Relaxed structures: Li2TaNbO6

A uniaxial stress strained Li2TaNbO6 along [0001]. Positive strain is tensile. Indices refer to the conventional cell of the ordered crystal (R-3). The atoms and the rest of the lattice relaxed, so that the only stress is the imposed one.

Li2TaNbO6 (R-3), +3% uniaxial strain along [0001], relaxed in PBE (VASP):
{"group": "R-3", "cell": {"a": 5.163, "c": 14.268}, "sites": [["Li", "6c", 0, 0, 0.2175], ["Nb", "3b", 0, 0, 0.5], ["O", "18f", 0.0056, 0.6224, 0.7527], ["Ta", "3a", 0, 0, 0]]}

Li2TaNbO6 (R-3), +4.5% uniaxial strain along [0001], relaxed in PBE (VASP):
{"group": "R-3", "cell": {"a": 5.141, "c": 14.476}, "sites": [["Li", "6c", 0, 0, 0.2155], ["Nb", "3b", 0, 0, 0.5], ["O", "18f", 0.0059, 0.6222, 0.7528], ["Ta", "3a", 0, 0, 0]]}

Li2TaNbO6 (R-3), +4.5% uniaxial strain along [0001], other dimensions held, relaxed in PBE (VASP):
{"group": "R-3", "cell": {"a": 5.21, "c": 14.476}, "sites": [["Li", "6c", 0, 0, 0.2171], ["Nb", "3b", 0, 0, 0.5], ["O", "18f", 0.0058, 0.6164, 0.7528], ["Ta", "3a", 0, 0, 0]]}
